Relaxed structures: Ti2PdZn

Biaxial strain was applied to Ti2PdZn in the (001) plane. Positive strain is tensile. The atoms and the rest of the lattice relaxed, so that the only stress is the imposed one.

Ti2PdZn (P4/mmm), -1% biaxial strain in the (001) plane, relaxed in PBEsol (VASP):
{"group": "P4/mmm", "cell": {"a": 3.167, "c": 6.003}, "sites": [["Pd", "1d", 0.5, 0.5, 0.5], ["Ti", "2g", 0, 0, 0.248], ["Zn", "1c", 0.5, 0.5, 0]]}

Ti2PdZn (P4/mmm), +1% biaxial strain in the (001) plane, relaxed in PBEsol (VASP):
{"group": "P4/mmm", "cell": {"a": 3.231, "c": 5.812}, "sites": [["Pd", "1d", 0.5, 0.5, 0.5], ["Ti", "2g", 0, 0, 0.2475], ["Zn", "1c", 0.5, 0.5, 0]]}

Ti2PdZn (P4/mmm), +2% biaxial strain in the (001) plane, relaxed in PBEsol (VASP):
{"group": "P4/mmm", "cell": {"a": 3.263, "c": 5.717}, "sites": [["Pd", "1d", 0.5, 0.5, 0.5], ["Ti", "2g", 0, 0, 0.2475], ["Zn", "1c", 0.5, 0.5, 0]]}

Ti2PdZn (P4/mmm), +2% biaxial strain in the (001) plane, other dimensions held, relaxed in PBEsol (VASP):
{"group": "P4/mmm", "cell": {"a": 3.263, "c": 5.906}, "sites": [["Pd", "1d", 0.5, 0.5, 0.5], ["Ti", "2g", 0, 0, 0.2485], ["Zn", "1c", 0.5, 0.5, 0]]}
